CaAuGa (C2/m)

The starting structure is a calculated one from the Alexandria database (agm003611168).

Method
r2SCAN: meta-GGA DFT (our DFT code), gave the structure
HSE06: hybrid DFT (our DFT code), at the r2SCAN geometry
PBEsol: plane-wave DFT (our DFT code), relaxed for itself
PET-MAD-S 1.6: machine-learned potential, relaxed for itself

Computing times, on virtual CPUs of a shared AMD EPYC server
Method | k-points | One run
r2SCAN (our DFT code) | 10×10×8 | 2.3 min on 1 CPU
r2SCAN (VASP) | 10×10×8 | not given
PBEsol (our DFT code) | 10×10×8 | 86 s on 1 CPU
r2SCAN+SOC (our DFT code) | 10×10×8 | 1.8 min on 4 CPUs
SCAN+rVV10 (VASP) | 10×10×8 | not given
HSEsol (our DFT code) | 10×10×8 | 87 s on 12 CPUs
HSE06 (our DFT code) | 10×10×8 | 81 s on 12 CPUs
PET-MAD-S 1.6 | n/a | under 1 s on 1 CPU
One run is the wall time to compute the 6-atom cell from scratch, at fixed geometry with those k-points, plus any analysis of its bands, orbitals and charges, which differs between methods.

HSE06 tends to make a metal's bands too wide and its moments too large, so a GGA is often nearer to measurement. The density of states is a broadened average over interpolated bands, and can be 20% or more from the value at the Fermi level itself.

Structure
The crystal is monoclinic (C2/m). Its primitive cell in extended XYZ format, in Å:
6
Lattice="5.2135 -2.2853 -0.0368 5.2135 2.2853 -0.0368 -4.9008 0 5.4381" pbc="T T T"
Ca -1.003 0 1.676
Ca 6.529 0 3.688
Ga -0.867 0 4.871
Ga 6.393 0 0.493
Au 2.053 0 1.419
Au 3.474 0 3.945

Properties
Property | Method and value
Formation energy (eV/atom) | r2SCAN gives −0.743, PBEsol gives −0.702, PET-MAD-S 1.6 gives −0.740
Volume per atom (Å³) | r2SCAN gives 21.46, PBEsol gives 20.93, PET-MAD-S 1.6 gives 21.45
Bulk modulus (GPa) | PBEsol gives 70, PET-MAD-S 1.6 gives 66
Density of states at E_F (states/eV per atom) | r2SCAN gives 0.43, HSE06 gives 0.36, PBEsol gives 0.50
Shear modulus (GPa) | PBEsol gives 27, PET-MAD-S 1.6 gives 25
Debye temperature from elasticity (K) | PBEsol gives 222, PET-MAD-S 1.6 gives 213
Highest phonon at Γ (cm⁻¹) | PBEsol gives 210, PET-MAD-S 1.6 gives 211

It has no band gap in r2SCAN. It has none in HSEsol or HSE06 either.

Experiment
A sample of this composition has been made, with a cell that fits Pnma (Cordier et al., 1993).

Stability
At 0 K, PBEsol finds no imaginary vibration at the zone centre.